Relaxed structures: HgZnO2

Films of HgZnO2 with (10-10) faces were cut to different thicknesses. Each has the bulk's composition, and bare surfaces. Indices refer to the conventional cell of the ordered crystal (R-3m). The in-plane lattice was held at the bulk's, and all atoms relaxed.

HgZnO2 (R-3m), relaxed in r2SCAN (our DFT code):
{"group": "R-3m", "cell": {"a": 3.207, "c": 18.123}, "sites": [["Hg", "3a", 0, 0, 0], ["O", "6c", 0, 0, 0.1095], ["Zn", "3b", 0, 0, 0.5]]}

HgZnO2 (R-3m), relaxed in LDA (SIESTA):
{"group": "R-3m", "cell": {"a": 3.122, "c": 18.048}, "sites": [["Hg", "3a", 0, 0, 0], ["O", "6c", 0, 0, 0.1099], ["Zn", "3b", 0, 0, 0.5]]}

The (10-10) surface of HgZnO2 (R-3m), 3.7 Å film, relaxed in r2SCAN (our DFT code):
16
Lattice="3.2071 0 0 0 18.1235 0 0 0 15.7703" pbc="T T F"
O 1.604 4.416 6.229
Hg 1.604 6.374 6.486
Zn 1.604 14.668 6.82
O 1.604 2.032 6.877
O 1.604 8.28 6.862
Zn 0 3.379 6.985
Hg 1.604 0.201 7.494
O 0 13.915 7.641
O 1.604 16.291 8.129
Hg 0 11.881 8.276
Zn 1.604 8.704 8.786
O 0 3.803 8.908
O 0 10.05 8.893
Zn 0 15.538 8.95
Hg 0 5.708 9.285
O 0 7.666 9.542

The (10-10) surface of HgZnO2 (R-3m), 3.7 Å film, relaxed in PBEsol (our DFT code):
16
Lattice="3.1988 0 0 0 18.0585 0 0 0 15.7703" pbc="T T F"
O 1.599 4.386 6.214
Hg 1.599 6.332 6.502
Zn 1.599 14.625 6.816
O 1.599 2.029 6.884
O 1.599 8.23 6.873
Zn 0 3.354 6.986
Hg 1.599 0.197 7.498
O 0 13.852 7.637
O 1.599 16.245 8.134
Hg 0 11.842 8.272
Zn 1.599 8.685 8.785
O 0 3.809 8.898
O 0 10.01 8.886
Zn 0 15.472 8.954
Hg 0 5.707 9.268
O 0 7.653 9.557

The (10-10) surface of HgZnO2 (R-3m), 3.7 Å film, relaxed in LDA (SIESTA):
16
Lattice="3.1221 0 0 0 18.0481 0 0 0 15.7703" pbc="T T F"
O 1.561 4.456 6.358
Hg 1.561 6.419 6.571
O 1.561 2.036 6.776
O 1.561 8.349 6.82
Zn 1.561 14.627 6.821
Zn 0 3.339 7.026
Hg 1.561 0.221 7.467
O 0 13.829 7.683
O 1.561 16.252 8.087
Hg 0 11.811 8.304
Zn 1.561 8.693 8.745
Zn 0 15.453 8.949
O 0 3.683 8.951
O 0 9.996 8.995
Hg 0 5.613 9.199
O 0 7.576 9.412

The (10-10) surface of HgZnO2 (R-3m), 4.6 Å film, relaxed in r2SCAN (our DFT code):
20
Lattice="3.2071 0 0 0 18.1235 0 0 0 16.6937" pbc="T T F"
O 0 14.069 6.321
O 1.604 8.426 6.486
Hg 1.604 6.484 6.627
O 1.604 4.447 6.932
Hg 0 12.086 6.965
Zn 1.604 14.836 6.965
Zn 0 3.415 7.328
O 0 10.416 7.95
O 1.604 2.196 8.148
Hg 1.604 0 8.347
Zn 1.604 9.062 8.347
O 1.604 15.928 8.546
O 0 7.708 8.743
Zn 0 14.709 9.365
Zn 1.604 3.288 9.728
Hg 0 6.037 9.729
O 1.604 13.677 9.761
Hg 1.604 11.639 10.067
O 1.604 9.698 10.208
O 0 4.054 10.372

The (10-10) surface of HgZnO2 (R-3m), 4.6 Å film, relaxed in PBEsol (our DFT code):
20
Lattice="3.1988 0 0 0 18.0585 0 0 0 16.6937" pbc="T T F"
O 0 14.025 6.303
O 1.599 8.383 6.494
Hg 1.599 6.447 6.652
O 1.599 4.414 6.93
Hg 0 12.059 6.971
Zn 1.599 14.768 6.992
Zn 0 3.392 7.335
O 0 10.385 7.944
O 1.599 2.165 8.138
Hg 1.599 0 8.347
Zn 1.599 9.029 8.347
O 1.599 15.893 8.556
O 0 7.673 8.75
Zn 0 14.666 9.359
Zn 1.599 3.29 9.702
Hg 0 5.999 9.723
O 1.599 13.644 9.763
Hg 1.599 11.612 10.041
O 1.599 9.676 10.2
O 0 4.033 10.391

The (10-10) surface of HgZnO2 (R-3m), 4.6 Å film, relaxed in LDA (SIESTA):
20
Lattice="3.1221 0 0 0 18.0481 0 0 0 16.6937" pbc="T T F"
O 0 14.004 6.282
O 1.561 8.547 6.443
Hg 1.561 6.583 6.689
Hg 0 12.072 7.037
O 1.561 4.556 7.113
Zn 1.561 14.729 7.062
Zn 0 3.438 7.366
O 1.561 2.221 8.072
O 0 10.449 8.129
Hg 1.561 0 8.347
Zn 1.561 9.024 8.347
O 0 7.599 8.564
O 1.561 15.827 8.622
Zn 0 14.611 9.327
Zn 1.561 3.319 9.631
O 1.561 13.492 9.581
Hg 0 5.977 9.656
Hg 1.561 11.465 10.005
O 1.561 9.501 10.25
O 0 4.044 10.412

The (10-10) surface of HgZnO2 (R-3m), 5.5 Å film, relaxed in r2SCAN (our DFT code):
24
Lattice="3.2071 0 0 0 18.1235 0 0 0 17.6171" pbc="T T F"
O 1.604 7.913 5.752
Hg 1.604 5.998 6.125
O 1.604 4.072 6.638
O 0 14.023 6.987
Hg 0 12.043 7.267
Zn 1.604 8.791 7.365
Zn 0 3.252 7.486
O 0 10.131 7.753
Zn 1.604 14.715 7.82
O 1.604 2.021 8.138
Hg 1.604 0.08 8.432
O 0 7.896 8.719
O 1.604 16.269 8.898
Hg 0 5.961 9.185
O 0 4.02 9.479
Zn 0 9.45 9.797
O 1.604 14.034 9.864
Zn 1.604 2.789 10.131
Zn 0 15.374 10.252
Hg 1.604 12.121 10.35
O 1.604 10.142 10.63
O 0 1.969 10.979
Hg 0 0.044 11.493
O 0 16.252 11.865

The (10-10) surface of HgZnO2 (R-3m), 5.5 Å film, relaxed in PBEsol (our DFT code):
24
Lattice="3.1988 0 0 0 18.0585 0 0 0 17.6171" pbc="T T F"
O 1.599 7.85 5.74
Hg 1.599 5.943 6.126
O 1.599 4.016 6.605
O 0 13.98 6.993
Hg 0 12.002 7.271
Zn 1.599 8.741 7.351
Zn 0 3.23 7.484
O 0 10.081 7.72
Zn 1.599 14.646 7.853
O 1.599 2.014 8.149
Hg 1.599 0.077 8.455
O 0 7.868 8.69
O 1.599 16.209 8.927
Hg 0 5.942 9.162
O 0 4.005 9.468
Zn 0 9.432 9.764
O 1.599 13.997 9.897
Zn 1.599 2.79 10.133
Hg 1.599 12.076 10.346
Zn 0 15.337 10.266
O 1.599 10.098 10.624
O 0 2.003 11.012
Hg 0 0.077 11.491
O 0 16.228 11.877

The (10-10) surface of HgZnO2 (R-3m), 5.5 Å film, relaxed in r2SCAN+D3(BJ) (our DFT code):
24
Lattice="3.1872 0 0 0 18.1056 0 0 0 17.6171" pbc="T T F"
O 1.594 7.971 5.881
Hg 1.594 6.048 6.204
O 1.594 4.108 6.656
O 0 13.974 6.846
Hg 0 12.021 7.281
Zn 0 3.273 7.492
Zn 1.594 8.807 7.516
Zn 1.594 14.692 7.667
O 0 10.149 7.907
O 1.594 2.026 8.12
Hg 1.594 0.078 8.353
O 1.594 16.235 8.759
O 0 7.905 8.858
Hg 0 5.957 9.264
O 0 4.009 9.497
O 1.594 13.992 9.71
Zn 0 9.448 9.95
Zn 1.594 2.762 10.125
Zn 0 15.334 10.101
Hg 1.594 12.119 10.336
O 1.594 10.166 10.771
O 0 1.927 10.961
Hg 0 18.093 11.413
O 0 16.17 11.736

The (10-10) surface of HgZnO2 (R-3m), 5.5 Å film, relaxed in LDA (SIESTA):
24
Lattice="3.1221 0 0 0 18.0481 0 0 0 17.6171" pbc="T T F"
O 1.561 8.033 5.943
Hg 1.561 6.12 6.32
O 1.561 4.179 6.744
O 0 13.961 6.749
Hg 0 12.039 7.351
Zn 0 3.292 7.548
Zn 1.561 8.835 7.607
Zn 1.561 14.662 7.614
O 0 10.161 8.028
O 1.561 2.043 8.088
Hg 1.561 0.09 8.386
O 0 7.89 8.847
O 1.561 16.174 8.77
Hg 0 5.926 9.231
O 0 3.973 9.529
O 1.561 13.903 9.589
Zn 0 9.402 10.003
Zn 0 15.229 10.01
Zn 1.561 2.725 10.069
Hg 1.561 12.025 10.266
O 0 1.837 10.873
O 1.561 10.103 10.868
Hg 0 17.944 11.297
O 0 16.031 11.674
